Crystal record: Au8Zn2Cd (C2/m)

This crystal was built from Au8Zn2In (C2/m) by replacing In by Cd.

r2SCAN: meta-GGA DFT, gave the structure
PBEsol: plane-wave DFT, relaxed for itself
MACE-MPA-0: machine-learned potential, relaxed for itself

Computing times, on virtual CPUs of a shared AMD EPYC server
Method | k-points | One run
r2SCAN | 7×5×7 | 2.4 min on 1 CPU
PBEsol | 7×5×7 | 1.7 min on 1 CPU
r2SCAN+SOC | 7×5×7 | 2.9 min on 4 CPUs
HSE06 | 7×5×7 | 84 s on 12 CPUs
MACE-MPA-0 | n/a | under 1 s on 1 CPU
One run is the wall time to compute the 11-atom cell from scratch, at fixed geometry with those k-points, plus any analysis of its bands, orbitals and charges, which differs between methods.

The density of states is a broadened average over interpolated bands, and can be 20% or more from the value at the Fermi level itself.

Monoclinic, C2/m (No. 12), with a = 14.742 Å, b = 4.054 Å, c = 6.673 Å, β = 109.1°
Zn 4i (0.2831, 0, 0.342)
Cd 2a (0, 0, 0)
Au 4i (0.1028, 0, 0.462), 4i (0.8214, 0, 0.077), 4i (0.6536, 0, 0.221), 4i (0.4580, 0, 0.273)

Property | Method and value
Formation energy (eV/atom) | r2SCAN gives −0.152, PBEsol gives −0.148, MACE-MPA-0 gives −0.140
Volume per atom (Å³) | r2SCAN gives 17.13, PBEsol gives 16.65, MACE-MPA-0 gives 17.74
Bulk modulus (GPa) | MACE-MPA-0 gives 112
Density of states within 0.4 eV of E_F (states/eV per atom) | r2SCAN gives 0.25, PBEsol gives 0.26

It has no band gap in r2SCAN. It has none in HSE06 either.

At 0 K, MACE-MPA-0 finds no imaginary vibration in a supercell of 44 atoms.